Relaxed structures: GeH3BCl5PSi

In GeH3BCl5PSi at 1 GPa, every Si atom was replaced by Sn or Pb. Each began in the structure of GeH3BCl5PSi, and the atoms and the lattice relaxed at 1 GPa within its symmetry.

GeH3BCl5PSi (P21/m), at 1 GPa, relaxed in r2SCAN+rVV10:
{"group": "P2_1/m", "cell": {"a": 7.928, "b": 6.58, "c": 9.873, "beta": 96.97}, "sites": [["B", "2e", 0.3376, 0.25, 0.5438], ["Cl", "2e", 0.1161, 0.25, 0.5024], ["Cl", "2e", 0.4136, 0.25, 0.0647], ["Cl", "2e", 0.4727, 0.25, 0.4153], ["Cl", "4f", 0.1213, 0.0015, 0.8596], ["Ge", "2e", 0.2684, 0.75, 0.2452], ["H", "2e", 0.2259, 0.75, 0.0919], ["H", "4f", 0.2123, 0.5591, 0.3127], ["P", "2e", 0.442, 0.25, 0.7194], ["Si", "2e", 0.2752, 0.25, 0.8769]]}

GeH3BCl5PSn (P21/m), at 1 GPa, relaxed in r2SCAN+D3(BJ):
{"group": "P2_1/m", "cell": {"a": 8.139, "b": 6.818, "c": 10.299, "beta": 100.37}, "sites": [["B", "2e", 0.3333, 0.25, 0.5379], ["Cl", "2e", 0.1144, 0.25, 0.5068], ["Cl", "2e", 0.4472, 0.25, 0.4089], ["Cl", "2e", 0.4564, 0.25, 0.0846], ["Cl", "4f", 0.1139, 0.5144, 0.8651], ["Ge", "2e", 0.2554, 0.75, 0.2557], ["H", "2e", 0.2127, 0.75, 0.1069], ["H", "4f", 0.2055, 0.5656, 0.3202], ["P", "2e", 0.4582, 0.25, 0.7038], ["Sn", "2e", 0.2935, 0.25, 0.8747]]}

GeH3BCl5PSn (P21/m), at 1 GPa, relaxed in rVV10:
{"group": "P2_1/m", "cell": {"a": 8.134, "b": 6.806, "c": 10.288, "beta": 101.1}, "sites": [["B", "2e", 0.3265, 0.25, 0.534], ["Cl", "2e", 0.1054, 0.25, 0.5023], ["Cl", "2e", 0.4398, 0.25, 0.4038], ["Cl", "2e", 0.4665, 0.25, 0.0891], ["Cl", "4f", 0.1113, 0.5179, 0.8673], ["Ge", "2e", 0.2503, 0.75, 0.2562], ["H", "2e", 0.2097, 0.75, 0.105], ["H", "4f", 0.2015, 0.5628, 0.3217], ["P", "2e", 0.4573, 0.25, 0.7002], ["Sn", "2e", 0.2955, 0.25, 0.8755]]}

GeH3BCl5PSn (P21/m), at 1 GPa, relaxed in r2SCAN+rVV10:
{"group": "P2_1/m", "cell": {"a": 8.115, "b": 6.792, "c": 10.289, "beta": 100.3}, "sites": [["B", "2e", 0.3329, 0.25, 0.5386], ["Cl", "2e", 0.1133, 0.25, 0.5085], ["Cl", "2e", 0.4465, 0.25, 0.4088], ["Cl", "2e", 0.4582, 0.25, 0.0857], ["Cl", "4f", 0.1141, 0.515, 0.8662], ["Ge", "2e", 0.2534, 0.75, 0.2559], ["H", "2e", 0.2109, 0.75, 0.1069], ["H", "4f", 0.2036, 0.5647, 0.3208], ["P", "2e", 0.4593, 0.25, 0.7042], ["Sn", "2e", 0.2946, 0.25, 0.8757]]}

GeH3BCl5PPb (P21/m), at 1 GPa, relaxed in r2SCAN+D3(BJ):
{"group": "P2_1/m", "cell": {"a": 8.262, "b": 6.832, "c": 10.409, "beta": 102.45}, "sites": [["B", "2e", 0.3274, 0.25, 0.5352], ["Cl", "2e", 0.1112, 0.25, 0.507], ["Cl", "2e", 0.4333, 0.25, 0.4062], ["Cl", "2e", 0.4714, 0.25, 0.095], ["Cl", "4f", 0.1109, 0.5166, 0.8679], ["Ge", "2e", 0.2478, 0.75, 0.2521], ["H", "2e", 0.2105, 0.75, 0.1039], ["H", "4f", 0.2033, 0.5654, 0.3164], ["P", "2e", 0.4654, 0.25, 0.6972], ["Pb", "2e", 0.3041, 0.25, 0.8714]]}

GeH3BCl5PPb (P21/m), at 1 GPa, relaxed in rVV10:
{"group": "P2_1/m", "cell": {"a": 8.279, "b": 6.849, "c": 10.346, "beta": 103.83}, "sites": [["B", "2e", 0.3167, 0.25, 0.5286], ["Cl", "2e", 0.0986, 0.25, 0.5006], ["Cl", "2e", 0.4188, 0.25, 0.3967], ["Cl", "2e", 0.487, 0.25, 0.1013], ["Cl", "4f", 0.1077, 0.5195, 0.8702], ["Ge", "2e", 0.2424, 0.75, 0.2533], ["H", "2e", 0.2069, 0.75, 0.1017], ["H", "4f", 0.2009, 0.5634, 0.3194], ["P", "2e", 0.4634, 0.25, 0.6915], ["Pb", "2e", 0.3059, 0.25, 0.872]]}

GeH3BCl5PPb (P21/m), at 1 GPa, relaxed in r2SCAN+rVV10:
{"group": "P2_1/m", "cell": {"a": 8.238, "b": 6.804, "c": 10.393, "beta": 102.38}, "sites": [["B", "2e", 0.3271, 0.25, 0.5355], ["Cl", "2e", 0.1102, 0.25, 0.5084], ["Cl", "2e", 0.4324, 0.25, 0.4057], ["Cl", "2e", 0.4735, 0.25, 0.0959], ["Cl", "4f", 0.1112, 0.517, 0.8691], ["Ge", "2e", 0.2458, 0.75, 0.2523], ["H", "2e", 0.2093, 0.75, 0.1037], ["H", "4f", 0.2012, 0.5644, 0.3168], ["P", "2e", 0.4665, 0.25, 0.6972], ["Pb", "2e", 0.3054, 0.25, 0.8722]]}
